Relaxed structures: MgLa2Ni2

The amount of Zn in MgLa2Ni2 was varied, by putting it in place of one Ni atom in cells of 20 and 10 atoms. In each cell the atoms and the lattice relaxed.

MgLa2Ni2 (P4/mbm), relaxed in r2SCAN (VASP):
{"group": "P4/mbm", "cell": {"a": 7.615, "c": 3.906}, "sites": [["La", "4h", 0.174, 0.674, 0.5], ["Mg", "2a", 0, 0, 0], ["Ni", "4g", 0.1178, 0.3822, 0]]}

MgLa2Ni2 (P4/mbm), relaxed in PBE (CP2K):
{"group": "P4/mbm", "cell": {"a": 7.704, "c": 3.94}, "sites": [["La", "4h", 0.174, 0.674, 0.5], ["Mg", "2a", 0, 0, 0], ["Ni", "4g", 0.118, 0.382, 0]]}

Zn substituting for Ni in MgLa2Ni2 (P4/mbm), 12.5% Zn, relaxed in PBEsol (VASP):
{"group": "Imm2", "cell": {"a": 7.671, "b": 10.677, "c": 10.813}, "sites": [["La", "4c", 0.2403, 0.5, 0.0882], ["La", "4c", 0.2494, 0.5, 0.4232], ["La", "8e", 0.2416, 0.3245, 0.7436], ["Mg", "4d", 0, 0.2483, 0.4951], ["Mg", "4d", 0, 0.2511, 0.997], ["Ni", "2a", 0, 0, 0.1348], ["Ni", "2b", 0, 0.5, 0.6258], ["Ni", "2b", 0, 0.5, 0.873], ["Ni", "4d", 0, 0.1193, 0.7504], ["Ni", "4d", 0, 0.3762, 0.2563], ["Zn", "2a", 0, 0, 0.3716]]}

Zn substituting for Ni in MgLa2Ni2 (P4/mbm), 12.5% Zn, relaxed in r2SCAN (VASP):
{"group": "Imm2", "cell": {"a": 7.747, "b": 10.847, "c": 11.005}, "sites": [["La", "4c", 0.2405, 0.5, 0.9126], ["La", "4c", 0.2489, 0.5, 0.5753], ["La", "8e", 0.242, 0.3232, 0.2572], ["Mg", "4d", 0, 0.2477, 0.5064], ["Mg", "4d", 0, 0.2518, 0.0047], ["Ni", "2a", 0, 0, 0.8622], ["Ni", "2b", 0, 0.5, 0.1288], ["Ni", "2b", 0, 0.5, 0.3717], ["Ni", "4d", 0, 0.1168, 0.2479], ["Ni", "4d", 0, 0.3787, 0.7425], ["Zn", "2a", 0, 0, 0.6299]]}

Zn substituting for Ni in MgLa2Ni2 (P4/mbm), 25% Zn, relaxed in PBEsol (VASP):
10
Lattice="0 0 3.7656 7.7535 0.0886 0 0.0886 7.7535 0" pbc="T T T"
Zn 4.827 0.995 0
Ni 1.047 3.023 0
Mg 3.864 3.804 0
Ni 6.944 4.968 0
Ni 3.078 6.91 0
Mg 7.725 7.785 0
La 2.378 1.313 1.883
La 6.607 2.775 1.883
La 1.429 5.261 1.883
La 5.234 6.299 1.883

Zn substituting for Ni in MgLa2Ni2 (P4/mbm), 25% Zn, relaxed in r2SCAN (VASP):
10
Lattice="0 0 3.7963 7.8933 0.1044 0 0.1044 7.8933 0" pbc="T T T"
Zn 4.907 1.012 0
Ni 1.075 3.114 0
Mg 3.923 3.847 0
Ni 7.113 5.074 0
Ni 3.177 7.071 0
Mg 7.846 7.922 0
La 2.408 1.338 1.898
La 6.73 2.835 1.898
La 1.472 5.366 1.898
La 5.337 6.407 1.898
